Relaxed structures: Mg7Sc

One point defect at a time was put into Mg7Sc: Mg vacancy (next to 12 Mg); Mg-on-Sc antisite. The perfect cell has 72 atoms. Its lattice was held, and the atoms relaxed.

A neutral Mg vacancy (next to 12 Mg) in Mg7Sc (I4/mmm), 72-atom cell, relaxed in r2SCAN:
{"group": "I4mm", "cell": {"a": 13.507, "c": 17.958}, "sites": [["Mg", "2a", 0, 0, 0.0869], ["Mg", "2a", 0, 0, 0.8327], ["Mg", "4b", 0, 0.5, 0.2072], ["Mg", "4b", 0, 0.5, 0.4593], ["Mg", "8c", 0.166, 0.166, 0.3337], ["Mg", "8c", 0.1661, 0.1661, 0.5878], ["Mg", "8c", 0.1668, 0.1668, 0.0791], ["Mg", "8d", 0, 0.1624, 0.4612], ["Mg", "8d", 0, 0.1666, 0.9588], ["Mg", "8d", 0, 0.1667, 0.2069], ["Mg", "8d", 0, 0.1679, 0.7077], ["Mg", "8d", 0, 0.3316, 0.5791], ["Mg", "8d", 0, 0.3338, 0.8335], ["Mg", "8d", 0, 0.3338, 0.0868], ["Mg", "16e", 0.1662, 0.3323, 0.4593], ["Mg", "16e", 0.1662, 0.3328, 0.2073], ["Sc", "2a", 0, 0, 0.3316], ["Sc", "8c", 0.167, 0.167, 0.8326], ["Sc", "8d", 0, 0.3327, 0.3337]]}

A neutral Mg vacancy (next to 12 Mg) in Mg7Sc (I4/mmm), 72-atom cell, relaxed in PBEsol:
{"group": "I4mm", "cell": {"a": 13.447, "c": 17.918}, "sites": [["Mg", "2a", 0, 0, 0.0868], ["Mg", "2a", 0, 0, 0.8333], ["Mg", "4b", 0, 0.5, 0.2082], ["Mg", "4b", 0, 0.5, 0.4584], ["Mg", "8c", 0.165, 0.165, 0.5875], ["Mg", "8c", 0.1661, 0.1661, 0.3335], ["Mg", "8c", 0.1672, 0.1672, 0.0792], ["Mg", "8d", 0, 0.1625, 0.46], ["Mg", "8d", 0, 0.1668, 0.9581], ["Mg", "8d", 0, 0.1669, 0.2078], ["Mg", "8d", 0, 0.1672, 0.7088], ["Mg", "8d", 0, 0.3316, 0.5791], ["Mg", "8d", 0, 0.3337, 0.8335], ["Mg", "8d", 0, 0.3339, 0.0868], ["Mg", "16e", 0.1661, 0.3322, 0.4584], ["Mg", "16e", 0.1666, 0.333, 0.2082], ["Sc", "2a", 0, 0, 0.3314], ["Sc", "8c", 0.167, 0.167, 0.8329], ["Sc", "8d", 0, 0.3329, 0.3336]]}

A neutral Mg-on-Sc antisite in Mg7Sc (I4/mmm), 72-atom cell, relaxed in r2SCAN:
{"group": "I4/mmm", "cell": {"a": 13.507, "c": 17.958}, "sites": [["Mg", "2a", 0, 0, 0], ["Mg", "2b", 0, 0, 0.5], ["Mg", "4e", 0, 0, 0.2488], ["Mg", "8g", 0, 0.5, 0.1258], ["Mg", "8h", 0.1656, 0.1656, 0], ["Mg", "8j", 0, 0.3332, 0.5], ["Mg", "16m", 0.1666, 0.1666, 0.2544], ["Mg", "16n", 0, 0.1668, 0.1274], ["Mg", "16n", 0, 0.1671, 0.3747], ["Mg", "16n", 0, 0.3341, 0.2468], ["Mg", "32o", 0.1659, 0.3325, 0.1258], ["Sc", "8h", 0.1677, 0.1677, 0.5], ["Sc", "8i", 0, 0.3346, 0]]}

A neutral Mg-on-Sc antisite in Mg7Sc (I4/mmm), 72-atom cell, relaxed in PBEsol:
{"group": "I4/mmm", "cell": {"a": 13.447, "c": 17.918}, "sites": [["Mg", "2a", 0, 0, 0], ["Mg", "2b", 0, 0, 0.5], ["Mg", "4e", 0, 0, 0.2485], ["Mg", "8g", 0, 0.5, 0.1248], ["Mg", "8h", 0.1661, 0.1661, 0], ["Mg", "8j", 0, 0.3332, 0.5], ["Mg", "16m", 0.1667, 0.1667, 0.2543], ["Mg", "16n", 0, 0.1669, 0.3756], ["Mg", "16n", 0, 0.1674, 0.1266], ["Mg", "16n", 0, 0.3342, 0.2469], ["Mg", "32o", 0.166, 0.3327, 0.1248], ["Sc", "8h", 0.1675, 0.1675, 0.5], ["Sc", "8i", 0, 0.3344, 0]]}
